Relaxed structures: CdZn3TeSe3

In CdZn3TeSe3, every Cd atom was replaced by Mg, Sn, Hg or Pb. Each began in the structure of CdZn3TeSe3, and the atoms and the lattice relaxed within its symmetry.

CdZn3TeSe3 (Pm), relaxed in AM05 (VASP):
{"group": "Pm", "cell": {"a": 5.872, "b": 4.154, "c": 8.319, "beta": 90.18}, "sites": [["Cd", "1a", 0.9918, 0, 0.4877], ["Se", "1a", 0.2622, 0, 0.2367], ["Se", "1b", 0.7178, 0.5, 0.4935], ["Se", "1b", 0.7579, 0.5, 0.0082], ["Te", "1a", 0.2597, 0, 0.7623], ["Zn", "1a", 0.9919, 0, 0.0124], ["Zn", "1b", 0.493, 0.5, 0.2413], ["Zn", "1b", 0.5258, 0.5, 0.758]]}

CdZn3TeSe3 (Pm), relaxed in BEEF-vdW (VASP):
{"group": "Pm", "cell": {"a": 6.001, "b": 4.244, "c": 8.501, "beta": 90.2}, "sites": [["Cd", "1a", 0.9915, 0, 0.4875], ["Se", "1a", 0.2624, 0, 0.2365], ["Se", "1b", 0.7173, 0.5, 0.4937], ["Se", "1b", 0.7583, 0.5, 0.0082], ["Te", "1a", 0.2596, 0, 0.7622], ["Zn", "1a", 0.9929, 0, 0.0121], ["Zn", "1b", 0.4934, 0.5, 0.2412], ["Zn", "1b", 0.5247, 0.5, 0.7585]]}

CdZn3TeSe3 (Pm), relaxed in HISS (our DFT code):
{"group": "Pm", "cell": {"a": 5.884, "b": 4.156, "c": 8.322, "beta": 90.19}, "sites": [["Cd", "1a", 0.9916, 0, 0.4873], ["Se", "1a", 0.2616, 0, 0.2371], ["Se", "1b", 0.7192, 0.5, 0.4934], ["Se", "1b", 0.7577, 0.5, 0.0084], ["Te", "1a", 0.2593, 0, 0.7618], ["Zn", "1a", 0.9918, 0, 0.0125], ["Zn", "1b", 0.4928, 0.5, 0.2417], ["Zn", "1b", 0.5262, 0.5, 0.7577]]}

MgZn3TeSe3 (Pm), relaxed in PBEsol (our DFT code):
{"group": "Pm", "cell": {"a": 5.815, "b": 4.121, "c": 8.235, "beta": 90.1}, "sites": [["Mg", "1a", 0.985, 0, 0.4831], ["Se", "1a", 0.26, 0, 0.2418], ["Se", "1b", 0.7275, 0.5, 0.494], ["Se", "1b", 0.7577, 0.5, 0.0094], ["Te", "1a", 0.2562, 0, 0.7573], ["Zn", "1a", 0.9942, 0, 0.0123], ["Zn", "1b", 0.4932, 0.5, 0.2439], ["Zn", "1b", 0.5261, 0.5, 0.7582]]}

MgZn3TeSe3 (Pm), relaxed in r2SCAN (our DFT code):
{"group": "Pm", "cell": {"a": 5.843, "b": 4.144, "c": 8.282, "beta": 90.08}, "sites": [["Mg", "1a", 0.9848, 0, 0.4835], ["Se", "1a", 0.2586, 0, 0.2429], ["Se", "1b", 0.7302, 0.5, 0.4935], ["Se", "1b", 0.757, 0.5, 0.0092], ["Te", "1a", 0.2558, 0, 0.7567], ["Zn", "1a", 0.9945, 0, 0.0124], ["Zn", "1b", 0.493, 0.5, 0.2443], ["Zn", "1b", 0.5261, 0.5, 0.7575]]}

MgZn3TeSe3 (Pm), relaxed in AM05 (VASP):
{"group": "Pm", "cell": {"a": 5.838, "b": 4.136, "c": 8.269, "beta": 90.09}, "sites": [["Mg", "1a", 0.9849, 0, 0.4833], ["Se", "1a", 0.2596, 0, 0.2421], ["Se", "1b", 0.7281, 0.5, 0.494], ["Se", "1b", 0.7575, 0.5, 0.009], ["Te", "1a", 0.2562, 0, 0.7572], ["Zn", "1a", 0.9948, 0, 0.0122], ["Zn", "1b", 0.4936, 0.5, 0.2441], ["Zn", "1b", 0.5254, 0.5, 0.758]]}

SnZn3TeSe3 (Pm), relaxed in HSE06 (our DFT code):
{"group": "Pm", "cell": {"a": 6.201, "b": 4.185, "c": 8.365, "beta": 98.16}, "sites": [["Se", "1a", 0.3192, 0, 0.2258], ["Se", "1b", 0.6943, 0.5, 0.5332], ["Se", "1b", 0.7797, 0.5, 0.0196], ["Sn", "1a", 0.9436, 0, 0.4477], ["Te", "1a", 0.233, 0, 0.7563], ["Zn", "1a", 0.0085, 0, 0.0101], ["Zn", "1b", 0.4994, 0.5, 0.7755], ["Zn", "1b", 0.5223, 0.5, 0.2317]]}

SnZn3TeSe3 (Pm), relaxed in PBEsol (our DFT code):
{"group": "Pm", "cell": {"a": 6.124, "b": 4.149, "c": 8.17, "beta": 98.22}, "sites": [["Se", "1a", 0.3194, 0, 0.228], ["Se", "1b", 0.6981, 0.5, 0.5376], ["Se", "1b", 0.7809, 0.5, 0.0229], ["Sn", "1a", 0.9409, 0, 0.4351], ["Te", "1a", 0.2319, 0, 0.7531], ["Zn", "1a", 0.0072, 0, 0.0073], ["Zn", "1b", 0.4959, 0.5, 0.7783], ["Zn", "1b", 0.5257, 0.5, 0.2378]]}

SnZn3TeSe3 (Pm), relaxed in r2SCAN (our DFT code):
{"group": "Pm", "cell": {"a": 6.173, "b": 4.162, "c": 8.331, "beta": 98.15}, "sites": [["Se", "1a", 0.3196, 0, 0.2247], ["Se", "1b", 0.6915, 0.5, 0.5341], ["Se", "1b", 0.7806, 0.5, 0.0202], ["Sn", "1a", 0.943, 0, 0.4461], ["Te", "1a", 0.2337, 0, 0.7566], ["Zn", "1a", 0.0088, 0, 0.0091], ["Zn", "1b", 0.4999, 0.5, 0.7771], ["Zn", "1b", 0.5229, 0.5, 0.2321]]}

SnZn3TeSe3 (Pm), relaxed in AM05 (VASP):
{"group": "Pm", "cell": {"a": 6.141, "b": 4.166, "c": 8.245, "beta": 98.05}, "sites": [["Se", "1a", 0.3192, 0, 0.2276], ["Se", "1b", 0.6957, 0.5, 0.5352], ["Se", "1b", 0.7802, 0.5, 0.0212], ["Sn", "1a", 0.9422, 0, 0.4395], ["Te", "1a", 0.2325, 0, 0.7547], ["Zn", "1a", 0.0082, 0, 0.0088], ["Zn", "1b", 0.4967, 0.5, 0.7773], ["Zn", "1b", 0.5253, 0.5, 0.2358]]}

HgZn3TeSe3 (Pm), relaxed in PBEsol (our DFT code):
{"group": "Pm", "cell": {"a": 5.858, "b": 4.142, "c": 8.288, "beta": 90.19}, "sites": [["Hg", "1a", 0.9955, 0, 0.4907], ["Se", "1a", 0.2627, 0, 0.2349], ["Se", "1b", 0.7146, 0.5, 0.4922], ["Se", "1b", 0.7576, 0.5, 0.0076], ["Te", "1a", 0.2614, 0, 0.7647], ["Zn", "1a", 0.9893, 0, 0.0131], ["Zn", "1b", 0.4916, 0.5, 0.24], ["Zn", "1b", 0.5274, 0.5, 0.7568]]}

HgZn3TeSe3 (Pm), relaxed in r2SCAN (our DFT code):
{"group": "Pm", "cell": {"a": 5.901, "b": 4.167, "c": 8.347, "beta": 90.22}, "sites": [["Hg", "1a", 0.9964, 0, 0.4911], ["Se", "1a", 0.2628, 0, 0.2344], ["Se", "1b", 0.7135, 0.5, 0.4921], ["Se", "1b", 0.7575, 0.5, 0.0076], ["Te", "1a", 0.2615, 0, 0.765], ["Zn", "1a", 0.9893, 0, 0.0133], ["Zn", "1b", 0.4916, 0.5, 0.24], ["Zn", "1b", 0.5274, 0.5, 0.7565]]}

HgZn3TeSe3 (Pm), relaxed in AM05 (VASP):
{"group": "Pm", "cell": {"a": 5.886, "b": 4.159, "c": 8.322, "beta": 90.19}, "sites": [["Hg", "1a", 0.9958, 0, 0.4915], ["Se", "1a", 0.2623, 0, 0.235], ["Se", "1b", 0.7151, 0.5, 0.4922], ["Se", "1b", 0.7573, 0.5, 0.0072], ["Te", "1a", 0.2616, 0, 0.7647], ["Zn", "1a", 0.9894, 0, 0.013], ["Zn", "1b", 0.4917, 0.5, 0.2401], ["Zn", "1b", 0.5268, 0.5, 0.7563]]}

PbZn3TeSe3 (Pm), relaxed in PBEsol (our DFT code):
{"group": "Pm", "cell": {"a": 6.133, "b": 4.18, "c": 8.255, "beta": 97.48}, "sites": [["Pb", "1a", 0.9481, 0, 0.4369], ["Se", "1a", 0.3183, 0, 0.2212], ["Se", "1b", 0.6851, 0.5, 0.5339], ["Se", "1b", 0.7821, 0.5, 0.0245], ["Te", "1a", 0.239, 0, 0.7581], ["Zn", "1a", 0.0071, 0, 0.0047], ["Zn", "1b", 0.4995, 0.5, 0.7821], ["Zn", "1b", 0.5208, 0.5, 0.2385]]}

PbZn3TeSe3 (Pm), relaxed in r2SCAN (our DFT code):
{"group": "Pm", "cell": {"a": 6.173, "b": 4.202, "c": 8.388, "beta": 97.2}, "sites": [["Pb", "1a", 0.9517, 0, 0.4444], ["Se", "1a", 0.3168, 0, 0.2191], ["Se", "1b", 0.6808, 0.5, 0.5306], ["Se", "1b", 0.7811, 0.5, 0.0227], ["Te", "1a", 0.2411, 0, 0.7607], ["Zn", "1a", 0.008, 0, 0.0056], ["Zn", "1b", 0.5029, 0.5, 0.7808], ["Zn", "1b", 0.5176, 0.5, 0.236]]}

PbZn3TeSe3 (Pm), relaxed in AM05 (VASP):
{"group": "Pm", "cell": {"a": 6.148, "b": 4.198, "c": 8.349, "beta": 97.07}, "sites": [["Pb", "1a", 0.9519, 0, 0.444], ["Se", "1a", 0.3165, 0, 0.2209], ["Se", "1b", 0.6814, 0.5, 0.5298], ["Se", "1b", 0.7807, 0.5, 0.0218], ["Te", "1a", 0.241, 0, 0.761], ["Zn", "1a", 0.008, 0, 0.0067], ["Zn", "1b", 0.5012, 0.5, 0.7803], ["Zn", "1b", 0.5194, 0.5, 0.2355]]}

PbZn3TeSe3 (Pm), relaxed in BEEF-vdW (VASP):
{"group": "Pm", "cell": {"a": 6.271, "b": 4.284, "c": 8.627, "beta": 96.52}, "sites": [["Pb", "1a", 0.9575, 0, 0.4523], ["Se", "1a", 0.3116, 0, 0.2204], ["Se", "1b", 0.678, 0.5, 0.5256], ["Se", "1b", 0.7795, 0.5, 0.0196], ["Te", "1a", 0.2443, 0, 0.7634], ["Zn", "1a", 0.0097, 0, 0.0062], ["Zn", "1b", 0.5048, 0.5, 0.7795], ["Zn", "1b", 0.5146, 0.5, 0.233]]}

PbZn3TeSe3 (Pm), relaxed in HISS (our DFT code):
{"group": "Pm", "cell": {"a": 6.172, "b": 4.193, "c": 8.383, "beta": 97.21}, "sites": [["Pb", "1a", 0.9534, 0, 0.4486], ["Se", "1a", 0.3163, 0, 0.219], ["Se", "1b", 0.6832, 0.5, 0.5295], ["Se", "1b", 0.7797, 0.5, 0.0213], ["Te", "1a", 0.2408, 0, 0.7616], ["Zn", "1a", 0.0068, 0, 0.0069], ["Zn", "1b", 0.5032, 0.5, 0.7785], ["Zn", "1b", 0.5166, 0.5, 0.2346]]}

MgZn3TeSe3 (Pm), held on the lattice of CdZn3TeSe3, relaxed in HSE06 (our DFT code):
{"group": "Pm", "cell": {"a": 5.919, "b": 4.184, "c": 8.376, "beta": 90.19}, "sites": [["Mg", "1a", 0.9855, 0, 0.4839], ["Se", "1a", 0.2574, 0, 0.2437], ["Se", "1b", 0.732, 0.5, 0.4936], ["Se", "1b", 0.7561, 0.5, 0.0089], ["Te", "1a", 0.2554, 0, 0.7564], ["Zn", "1a", 0.9947, 0, 0.0123], ["Zn", "1b", 0.4935, 0.5, 0.2448], ["Zn", "1b", 0.5253, 0.5, 0.7565]]}

MgZn3TeSe3 (Pm), held on the lattice of CdZn3TeSe3, relaxed in PBEsol (our DFT code):
{"group": "Pm", "cell": {"a": 5.844, "b": 4.136, "c": 8.283, "beta": 90.18}, "sites": [["Mg", "1a", 0.9852, 0, 0.4831], ["Se", "1a", 0.2598, 0, 0.2418], ["Se", "1b", 0.7273, 0.5, 0.4941], ["Se", "1b", 0.7575, 0.5, 0.0092], ["Te", "1a", 0.2562, 0, 0.7576], ["Zn", "1a", 0.9947, 0, 0.0123], ["Zn", "1b", 0.4936, 0.5, 0.2438], ["Zn", "1b", 0.5257, 0.5, 0.7581]]}

MgZn3TeSe3 (Pm), held on the lattice of CdZn3TeSe3, relaxed in r2SCAN (our DFT code):
{"group": "Pm", "cell": {"a": 5.886, "b": 4.165, "c": 8.342, "beta": 90.22}, "sites": [["Mg", "1a", 0.9849, 0, 0.4834], ["Se", "1a", 0.2583, 0, 0.243], ["Se", "1b", 0.73, 0.5, 0.4937], ["Se", "1b", 0.7568, 0.5, 0.0092], ["Te", "1a", 0.2558, 0, 0.757], ["Zn", "1a", 0.9951, 0, 0.0123], ["Zn", "1b", 0.4936, 0.5, 0.2442], ["Zn", "1b", 0.5255, 0.5, 0.7573]]}

MgZn3TeSe3 (Pm), held on the lattice of CdZn3TeSe3, relaxed in AM05 (VASP):
{"group": "Pm", "cell": {"a": 5.872, "b": 4.154, "c": 8.319, "beta": 90.18}, "sites": [["Mg", "1a", 0.9849, 0, 0.4833], ["Se", "1a", 0.2594, 0, 0.2421], ["Se", "1b", 0.728, 0.5, 0.4942], ["Se", "1b", 0.7573, 0.5, 0.0089], ["Te", "1a", 0.2562, 0, 0.7575], ["Zn", "1a", 0.9953, 0, 0.0122], ["Zn", "1b", 0.4941, 0.5, 0.244], ["Zn", "1b", 0.5248, 0.5, 0.7578]]}
